Relaxed structures: Ag4In4Se5S3

Biaxial strain was applied to Ag4In4Se5S3 in the (001) plane. Positive strain is tensile. Indices refer to the conventional cell of the ordered crystal (P1). The atoms and the rest of the lattice relaxed, so that the only stress is the imposed one.

Ag4In4Se5S3 (P1), -2% biaxial strain in the (001) plane, relaxed in HSE06 (VASP):
16
Lattice="-7.1345 -0.0009 -0.0025 -0.0352 0.051 -8.739 0.0065 -6.7907 0.0073" pbc="T T T"
Ag -6.412 -3.497 -7.651
S -4.081 -2.474 -7.718
S -6.544 -6.028 -7.558
In -4.192 0.001 -7.629
Ag -2.992 -3.331 -5.582
In -0.548 -6.737 -5.462
Se -3.025 -5.98 -5.465
Se -0.468 -2.529 -5.46
Ag -4.361 -6.752 -3.25
S -6.74 -5.889 -3.336
In -6.599 -3.415 -3.259
Se -4.149 -2.601 -3.26
Ag -0.528 -6.718 -1.053
Se -3.088 -5.95 -1.054
In -3.018 -3.362 -1.061
Se -0.547 -2.601 -1.06

Ag4In4Se5S3 (P1), -2% biaxial strain in the (001) plane, relaxed in PBEsol (VASP):
16
Lattice="-7.0677 0 -0.0071 -0.0406 0.0455 -8.6003 0.0073 -6.7217 0.0034" pbc="T T T"
S -4.058 -2.471 -7.571
S -6.524 -5.943 -7.496
Ag -6.311 -3.487 -7.516
In -4.172 0.008 -7.515
Ag -2.952 -3.32 -5.53
In -0.572 -6.667 -5.382
Se -0.482 -2.532 -5.413
Se -3.05 -5.903 -5.327
Se -4.07 -2.542 -3.273
Ag -4.38 -6.691 -3.174
S -6.685 -5.845 -3.248
In -6.52 -3.366 -3.204
Se -3.03 -5.914 -1.089
In -2.969 -3.322 -1.06
Ag -0.52 -6.659 -1.043
Se -0.498 -2.548 -0.983

Ag4In4Se5S3 (P1), -2% biaxial strain in the (001) plane, relaxed in r2SCAN (VASP):
16
Lattice="-7.1129 0.0004 -0.0127 -0.0476 0.0545 -8.7185 0.0077 -6.7877 0.0101" pbc="T T T"
S -4.08 -2.467 -7.704
S -6.555 -6.014 -7.561
Ag -6.379 -3.511 -7.633
In -4.197 0.014 -7.616
Ag -2.983 -3.346 -5.614
Se -0.472 -2.53 -5.456
In -0.578 -6.731 -5.447
Se -3.06 -5.975 -5.422
S -6.742 -5.877 -3.328
In -6.568 -3.397 -3.256
Se -4.108 -2.592 -3.287
Ag -4.4 -6.764 -3.203
Ag -0.504 -6.709 -1.052
Se -3.066 -5.951 -1.064
In -2.995 -3.356 -1.072
Se -0.52 -2.584 -1.033

Ag4In4Se5S3 (P1), -1% biaxial strain in the (001) plane, relaxed in HSE06 (VASP):
16
Lattice="-7.2073 -0.0009 -0.0029 -0.0361 0.0489 -8.6383 0.0065 -6.86 0.0054" pbc="T T T"
Ag -6.483 -3.542 -7.563
S -4.152 -2.492 -7.624
S -6.571 -6.085 -7.477
In -4.221 -0.009 -7.545
Ag -3.032 -3.38 -5.512
In -0.54 -6.814 -5.404
Se -3.018 -6.038 -5.406
Se -0.507 -2.545 -5.401
S -6.778 -5.939 -3.299
Ag -4.399 -6.827 -3.217
In -6.681 -3.456 -3.222
Se -4.232 -2.62 -3.222
Se -3.088 -5.998 -1.051
Ag -0.526 -6.8 -1.041
In -3.063 -3.404 -1.047
Se -0.592 -2.624 -1.044

Ag4In4Se5S3 (P1), -1% biaxial strain in the (001) plane, relaxed in PBEsol (VASP):
16
Lattice="-7.1398 0 -0.0032 -0.0363 0.0437 -8.4926 0.0074 -6.7903 0.0016" pbc="T T T"
S -4.134 -2.493 -7.47
S -6.541 -5.996 -7.402
Ag -6.385 -3.53 -7.42
In -4.193 -0.005 -7.421
Ag -2.999 -3.363 -5.449
Se -0.528 -2.551 -5.354
In -0.555 -6.747 -5.317
Se -3.031 -5.954 -5.262
S -6.707 -5.899 -3.203
In -6.606 -3.41 -3.163
Se -4.16 -2.558 -3.228
Ag -4.4 -6.761 -3.142
Se -3.021 -5.966 -1.08
Ag -0.511 -6.739 -1.029
In -3.017 -3.367 -1.043
Se -0.548 -2.568 -0.968

Ag4In4Se5S3 (P1), -1% biaxial strain in the (001) plane, relaxed in r2SCAN (VASP):
16
Lattice="-7.1854 0.0004 -0.0083 -0.0425 0.0522 -8.6091 0.0078 -6.857 0.0081" pbc="T T T"
S -4.149 -2.487 -7.601
S -6.575 -6.07 -7.468
Ag -6.444 -3.558 -7.529
In -4.219 0.002 -7.521
Ag -3.026 -3.39 -5.53
In -0.562 -6.81 -5.383
Se -3.042 -6.027 -5.357
Se -0.513 -2.548 -5.394
S -6.769 -5.931 -3.28
Ag -4.425 -6.833 -3.175
In -6.652 -3.441 -3.212
Se -4.197 -2.607 -3.242
Se -3.063 -6.001 -1.057
In -3.04 -3.4 -1.056
Ag -0.503 -6.796 -1.04
Se -0.566 -2.608 -1.013

Ag4In4Se5S3 (P1), +1% biaxial strain in the (001) plane, relaxed in HSE06 (VASP):
16
Lattice="-7.3529 -0.001 0.0013 -0.032 0.0461 -8.4498 0.0067 -6.9986 0.0026" pbc="T T T"
Ag -6.596 -3.634 -7.39
S -4.267 -2.525 -7.448
In -4.29 -0.025 -7.38
S -6.643 -6.2 -7.319
Ag -3.085 -3.477 -5.378
In -0.534 -6.964 -5.292
Se -3.017 -6.154 -5.285
Se -0.56 -2.574 -5.298
S -6.866 -6.039 -3.221
In -6.832 -3.538 -3.151
Se -4.382 -2.66 -3.155
Ag -4.485 -6.98 -3.15
Ag -0.546 -6.967 -1.022
Se -3.11 -6.095 -1.036
In -3.139 -3.483 -1.026
Se -0.661 -2.674 -1.013

Ag4In4Se5S3 (P1), +1% biaxial strain in the (001) plane, relaxed in PBEsol (VASP):
16
Lattice="-7.2841 0 0.0024 -0.0304 0.0403 -8.2923 0.0075 -6.9275 -0.0019" pbc="T T T"
S -4.26 -2.531 -7.279
S -6.604 -6.105 -7.233
Ag -6.507 -3.621 -7.242
In -4.257 -0.027 -7.244
Ag -3.056 -3.455 -5.301
In -0.543 -6.898 -5.2
Se -0.588 -2.583 -5.245
Se -3.021 -6.062 -5.137
S -6.78 -6.003 -3.121
In -6.759 -3.495 -3.086
Se -4.315 -2.595 -3.15
Ag -4.481 0.015 -3.075
Se -3.034 -6.064 -1.064
Ag -0.527 -6.902 -1.008
In -3.095 -3.449 -1.013
Se -0.623 -2.609 -0.937

Ag4In4Se5S3 (P1), +1% biaxial strain in the (001) plane, relaxed in r2SCAN (VASP):
16
Lattice="-7.3306 0.0004 -0.002 -0.0356 0.0471 -8.4038 0.008 -6.9955 0.0034" pbc="T T T"
S -4.269 -2.522 -7.405
S -6.636 -6.185 -7.298
Ag -6.556 -3.656 -7.341
In -4.28 -0.018 -7.341
Ag -3.08 -3.489 -5.378
In -0.546 -6.962 -5.263
Se -0.571 -2.578 -5.284
Se -3.029 -6.14 -5.229
S -6.847 -6.032 -3.194
Se -4.354 -2.644 -3.165
In -6.807 -3.524 -3.132
Ag -4.514 0.009 -3.114
Ag -0.526 -6.969 -1.02
Se -3.08 -6.097 -1.046
In -3.12 -3.48 -1.028
Se -0.642 -2.657 -0.977

Ag4In4Se5S3 (P1), +2% biaxial strain in the (001) plane, relaxed in HSE06 (VASP):
16
Lattice="-7.4257 -0.001 0.0026 -0.0308 0.0449 -8.3618 0.0067 -7.0679 0.0013" pbc="T T T"
S -4.32 -2.54 -7.366
Ag -6.65 -3.679 -7.309
In -4.328 -0.032 -7.302
S -6.684 -6.259 -7.247
Ag -3.106 -3.525 -5.316
In -0.533 -7.038 -5.24
Se -3.021 -6.214 -5.228
Se -0.581 -2.588 -5.249
S -6.917 -6.089 -3.185
In -6.904 -3.578 -3.118
Se -4.452 -2.682 -3.125
Ag -4.541 0.01 -3.119
Ag -0.563 -7.05 -1.014
Se -3.128 -6.142 -1.029
In -3.174 -3.521 -1.016
Se -0.691 -2.701 -0.998

Ag4In4Se5S3 (P1), +2% biaxial strain in the (001) plane, relaxed in PBEsol (VASP):
16
Lattice="-7.3562 0 0.0043 -0.0286 0.0391 -8.1976 0.0076 -6.9961 -0.0033" pbc="T T T"
S -6.643 -6.161 -7.156
Ag -6.56 -3.667 -7.158
S -4.317 -2.547 -7.187
In -4.294 -0.033 -7.161
Ag -3.075 -3.503 -5.233
Se -0.609 -2.597 -5.194
Se -3.024 -6.118 -5.076
In -0.55 0.024 -5.142
S -6.825 -6.053 -3.084
In -6.83 -3.536 -3.05
Se -4.385 -2.615 -3.115
Ag -4.529 0.005 -3.039
Se -3.049 -6.111 -1.057
Ag -0.543 -6.986 -1.001
In -3.13 -3.487 -0.999
Se -0.655 -2.633 -0.921

Ag4In4Se5S3 (P1), +2% biaxial strain in the (001) plane, relaxed in r2SCAN (VASP):
16
Lattice="-7.4032 0.0004 -0.0004 -0.0341 0.0451 -8.3088 0.0081 -7.0648 0.0015" pbc="T T T"
Ag -6.608 -3.704 -7.254
S -4.325 -2.538 -7.314
In -4.317 -0.024 -7.258
S -6.675 -6.242 -7.222
Ag -3.096 -3.54 -5.313
In -0.544 -7.034 -5.208
Se -3.031 -6.199 -5.167
Se -0.591 -2.591 -5.233
S -6.896 -6.081 -3.155
In -6.879 -3.564 -3.096
Se -4.424 -2.667 -3.133
Ag -4.567 -0.004 -3.079
Ag -0.547 -7.055 -1.011
Se -3.098 -6.143 -1.042
In -3.156 -3.517 -1.015
Se -0.674 -2.682 -0.961

Ag4In4Se5S3 (P1), +2% biaxial strain in the (001) plane, other dimensions held, relaxed in HSE06 (VASP):
16
Lattice="-7.4257 -0.001 0.0007 -0.033 0.0477 -8.5422 0.0067 -7.0679 0.0036" pbc="T T T"
Ag -6.669 -3.659 -7.468
S -4.304 -2.545 -7.534
In -4.334 -0.027 -7.46
S -6.703 -6.266 -7.39
Se -3.036 -6.22 -5.359
Ag -3.116 -3.505 -5.43
In -0.533 -7.031 -5.35
Se -0.561 -2.592 -5.343
S -6.932 -6.096 -3.267
Ag -4.517 -7.045 -3.188
In -6.901 -3.578 -3.188
Se -4.434 -2.694 -3.176
Ag -0.558 -7.035 -1.036
Se -3.152 -6.148 -1.035
In -3.175 -3.517 -1.033
Se -0.676 -2.712 -1.039

Ag4In4Se5S3 (P1), +2% biaxial strain in the (001) plane, other dimensions held, relaxed in PBEsol (VASP):
16
Lattice="-7.3562 0 0 -0.0335 0.043 -8.3907 0.0076 -6.9961 0" pbc="T T T"
S -4.302 -2.555 -7.366
S -6.67 -6.166 -7.312
Ag -6.586 -3.644 -7.333
In -4.305 -0.028 -7.333
Ag -3.093 -3.478 -5.355
In -0.546 -6.966 -5.258
Se -0.592 -2.606 -5.296
Se -3.046 -6.122 -5.215
S -6.842 -6.066 -3.166
Se -4.363 -2.625 -3.172
Ag -4.502 -6.975 -3.122
In -6.825 -3.538 -3.128
Se -3.074 -6.121 -1.067
Ag -0.534 -6.965 -1.019
In -3.129 -3.484 -1.019
Se -0.635 -2.642 -0.965

Ag4In4Se5S3 (P1), +2% biaxial strain in the (001) plane, other dimensions held, relaxed in r2SCAN (VASP):
16
Lattice="-7.4032 0.0004 -0.0049 -0.0393 0.0505 -8.5045 0.0081 -7.0648 0.0059" pbc="T T T"
S -4.308 -2.544 -7.495
S -6.7 -6.246 -7.377
Ag -6.634 -3.677 -7.434
In -4.328 -0.019 -7.432
Ag -3.115 -3.513 -5.431
In -0.547 -7.029 -5.323
Se -3.051 -6.204 -5.31
Se -0.572 -2.598 -5.335
S -6.913 -6.092 -3.242
In -6.877 -3.565 -3.175
Se -4.406 -2.678 -3.186
Ag -4.544 0.014 -3.164
Ag -0.535 -7.032 -1.03
Se -3.124 -6.153 -1.048
In -3.156 -3.516 -1.033
Se -0.657 -2.692 -1.007
